Relaxed structures: SrMgAgZn

In SrMgAgZn, every Ag atom was replaced by Cu, Pd or In. Each began in the structure of SrMgAgZn, and the atoms and the lattice relaxed within its symmetry.

SrMgAgZn (R3m), relaxed in AM05 (VASP):
{"group": "R3m", "cell": {"a": 4.679, "c": 16.062}, "sites": [["Ag", "3a", 0, 0, 0.8046], ["Mg", "3a", 0, 0, 0.4975], ["Sr", "3a", 0, 0, 0.0002], ["Zn", "3a", 0, 0, 0.1974]]}

SrMgAgZn (R3m), relaxed in BEEF-vdW (VASP):
{"group": "R3m", "cell": {"a": 4.803, "c": 16.087}, "sites": [["Ag", "3a", 0, 0, 0.7963], ["Mg", "3a", 0, 0, 0.4987], ["Sr", "3a", 0, 0, 0.9996], ["Zn", "3a", 0, 0, 0.2051]]}

SrMgAgZn (R3m), relaxed in r2SCAN+SOC (our DFT code):
{"group": "R3m", "cell": {"a": 4.692, "c": 16.35}, "sites": [["Ag", "3a", 0, 0, 0.1935], ["Mg", "3a", 0, 0, 0.5025], ["Sr", "3a", 0, 0, 0], ["Zn", "3a", 0, 0, 0.8044]]}

SrMgAgZn (R3m), relaxed in HSE06 (our DFT code):
{"group": "R3m", "cell": {"a": 4.737, "c": 16.532}, "sites": [["Ag", "3a", 0, 0, 0.8057], ["Mg", "3a", 0, 0, 0.4968], ["Sr", "3a", 0, 0, 0.0001], ["Zn", "3a", 0, 0, 0.1969]]}

SrMgAgZn (R3m), relaxed in WC (SIESTA):
{"group": "R3m", "cell": {"a": 4.664, "c": 15.89}, "sites": [["Ag", "3a", 0, 0, 0.1967], ["Mg", "3a", 0, 0, 0.5025], ["Sr", "3a", 0, 0, 0.9994], ["Zn", "3a", 0, 0, 0.8017]]}

SrMgCuZn (R3m), relaxed in PBEsol (our DFT code):
{"group": "R3m", "cell": {"a": 4.507, "c": 16.009}, "sites": [["Cu", "3a", 0, 0, 0.1871], ["Mg", "3a", 0, 0, 0.507], ["Sr", "3a", 0, 0, 0.0003], ["Zn", "3a", 0, 0, 0.8059]]}

SrMgCuZn (R3m), relaxed in AM05 (VASP):
{"group": "R3m", "cell": {"a": 4.523, "c": 16.091}, "sites": [["Cu", "3a", 0, 0, 0.1874], ["Mg", "3a", 0, 0, 0.5067], ["Sr", "3a", 0, 0, 0.0003], ["Zn", "3a", 0, 0, 0.8059]]}

SrMgCuZn (R3m), relaxed in BEEF-vdW (VASP):
{"group": "R3m", "cell": {"a": 4.628, "c": 16.19}, "sites": [["Cu", "3a", 0, 0, 0.1927], ["Mg", "3a", 0, 0, 0.5074], ["Sr", "3a", 0, 0, 0.9998], ["Zn", "3a", 0, 0, 0.8005]]}

SrMgCuZn (R3m), relaxed in r2SCAN+SOC (our DFT code):
{"group": "R3m", "cell": {"a": 4.531, "c": 16.35}, "sites": [["Cu", "3a", 0, 0, 0.1857], ["Mg", "3a", 0, 0, 0.5064], ["Sr", "3a", 0, 0, 0.0005], ["Zn", "3a", 0, 0, 0.8078]]}

SrMgCuZn (R3m), relaxed in HSE06 (our DFT code):
{"group": "R3m", "cell": {"a": 4.586, "c": 16.541}, "sites": [["Cu", "3a", 0, 0, 0.813], ["Mg", "3a", 0, 0, 0.4933], ["Sr", "3a", 0, 0, 0.9995], ["Zn", "3a", 0, 0, 0.1938]]}

SrMgCuZn (R3m), relaxed in WC (SIESTA):
{"group": "R3m", "cell": {"a": 4.501, "c": 16.012}, "sites": [["Cu", "3a", 0, 0, 0.1883], ["Mg", "3a", 0, 0, 0.5069], ["Sr", "3a", 0, 0, 0.9996], ["Zn", "3a", 0, 0, 0.8056]]}

SrMgPdZn (R3m), relaxed in AM05 (VASP):
{"group": "R3m", "cell": {"a": 4.555, "c": 16.058}, "sites": [["Mg", "3a", 0, 0, 0.4903], ["Pd", "3a", 0, 0, 0.8117], ["Sr", "3a", 0, 0, 0.0012], ["Zn", "3a", 0, 0, 0.1963]]}

SrMgPdZn (R3m), relaxed in BEEF-vdW (VASP):
{"group": "R3m", "cell": {"a": 4.655, "c": 16.189}, "sites": [["Mg", "3a", 0, 0, 0.4896], ["Pd", "3a", 0, 0, 0.8072], ["Sr", "3a", 0, 0, 0.0016], ["Zn", "3a", 0, 0, 0.2012]]}

SrMgPdZn (R3m), relaxed in r2SCAN+SOC (our DFT code):
{"group": "R3m", "cell": {"a": 4.569, "c": 16.267}, "sites": [["Mg", "3a", 0, 0, 0.5095], ["Pd", "3a", 0, 0, 0.1871], ["Sr", "3a", 0, 0, 0.9989], ["Zn", "3a", 0, 0, 0.8049]]}

SrMgPdZn (R3m), relaxed in WC (SIESTA):
{"group": "R3m", "cell": {"a": 4.562, "c": 15.869}, "sites": [["Mg", "3a", 0, 0, 0.4909], ["Pd", "3a", 0, 0, 0.8096], ["Sr", "3a", 0, 0, 0.0014], ["Zn", "3a", 0, 0, 0.1977]]}

SrMgInZn (R3m), relaxed in PBEsol (our DFT code):
{"group": "R3m", "cell": {"a": 4.688, "c": 16.883}, "sites": [["In", "3a", 0, 0, 0.7872], ["Mg", "3a", 0, 0, 0.5176], ["Sr", "3a", 0, 0, 0.9968], ["Zn", "3a", 0, 0, 0.1979]]}

SrMgInZn (R3m), relaxed in AM05 (VASP):
{"group": "R3m", "cell": {"a": 4.703, "c": 16.961}, "sites": [["In", "3a", 0, 0, 0.2125], ["Mg", "3a", 0, 0, 0.4824], ["Sr", "3a", 0, 0, 0.0032], ["Zn", "3a", 0, 0, 0.8023]]}

SrMgInZn (R3m), relaxed in BEEF-vdW (VASP):
{"group": "R3m", "cell": {"a": 4.829, "c": 17.08}, "sites": [["In", "3a", 0, 0, 0.7844], ["Mg", "3a", 0, 0, 0.5143], ["Sr", "3a", 0, 0, 0.996], ["Zn", "3a", 0, 0, 0.205]]}

SrMgInZn (R3m), relaxed in r2SCAN+SOC (our DFT code):
{"group": "R3m", "cell": {"a": 4.708, "c": 17.262}, "sites": [["In", "3a", 0, 0, 0.211], ["Mg", "3a", 0, 0, 0.4835], ["Sr", "3a", 0, 0, 0.003], ["Zn", "3a", 0, 0, 0.8029]]}

SrMgInZn (R3m), relaxed in HSE06 (our DFT code):
{"group": "R3m", "cell": {"a": 4.748, "c": 17.35}, "sites": [["In", "3a", 0, 0, 0.2128], ["Mg", "3a", 0, 0, 0.4844], ["Sr", "3a", 0, 0, 0.0032], ["Zn", "3a", 0, 0, 0.8001]]}

SrMgInZn (R3m), relaxed in WC (SIESTA):
{"group": "R3m", "cell": {"a": 4.69, "c": 16.787}, "sites": [["In", "3a", 0, 0, 0.2146], ["Mg", "3a", 0, 0, 0.4805], ["Sr", "3a", 0, 0, 0.0031], ["Zn", "3a", 0, 0, 0.8022]]}

SrMgInZn (R3m), held on the lattice of SrMgAgZn, relaxed in r2SCAN (our DFT code):
{"group": "R3m", "cell": {"a": 4.693, "c": 16.347}, "sites": [["In", "3a", 0, 0, 0.7864], ["Mg", "3a", 0, 0, 0.5159], ["Sr", "3a", 0, 0, 0.9971], ["Zn", "3a", 0, 0, 0.2002]]}

SrMgInZn (R3m), held on the lattice of SrMgAgZn, relaxed in PBEsol (our DFT code):
{"group": "R3m", "cell": {"a": 4.664, "c": 15.974}, "sites": [["In", "3a", 0, 0, 0.7842], ["Mg", "3a", 0, 0, 0.5167], ["Sr", "3a", 0, 0, 0.9968], ["Zn", "3a", 0, 0, 0.2019]]}

SrMgInZn (R3m), held on the lattice of SrMgAgZn, relaxed in AM05 (VASP):
{"group": "R3m", "cell": {"a": 4.679, "c": 16.061}, "sites": [["In", "3a", 0, 0, 0.7844], ["Mg", "3a", 0, 0, 0.5166], ["Sr", "3a", 0, 0, 0.9969], ["Zn", "3a", 0, 0, 0.2017]]}

SrMgInZn (R3m), held on the lattice of SrMgAgZn, relaxed in BEEF-vdW (VASP):
{"group": "R3m", "cell": {"a": 4.803, "c": 16.086}, "sites": [["In", "3a", 0, 0, 0.219], ["Mg", "3a", 0, 0, 0.486], ["Sr", "3a", 0, 0, 0.0036], ["Zn", "3a", 0, 0, 0.7918]]}

SrMgInZn (R3m), held on the lattice of SrMgAgZn, relaxed in r2SCAN+SOC (our DFT code):
{"group": "R3m", "cell": {"a": 4.692, "c": 16.351}, "sites": [["In", "3a", 0, 0, 0.7865], ["Mg", "3a", 0, 0, 0.5158], ["Sr", "3a", 0, 0, 0.9971], ["Zn", "3a", 0, 0, 0.2003]]}

SrMgInZn (R3m), held on the lattice of SrMgAgZn, relaxed in HSE06 (our DFT code):
{"group": "R3m", "cell": {"a": 4.738, "c": 16.527}, "sites": [["In", "3a", 0, 0, 0.7858], ["Mg", "3a", 0, 0, 0.5146], ["Sr", "3a", 0, 0, 0.9972], ["Zn", "3a", 0, 0, 0.202]]}

SrMgInZn (R3m), held on the lattice of SrMgAgZn, relaxed in WC (SIESTA):
{"group": "R3m", "cell": {"a": 4.663, "c": 15.889}, "sites": [["In", "3a", 0, 0, 0.2175], ["Mg", "3a", 0, 0, 0.4813], ["Sr", "3a", 0, 0, 0.0033], ["Zn", "3a", 0, 0, 0.7982]]}
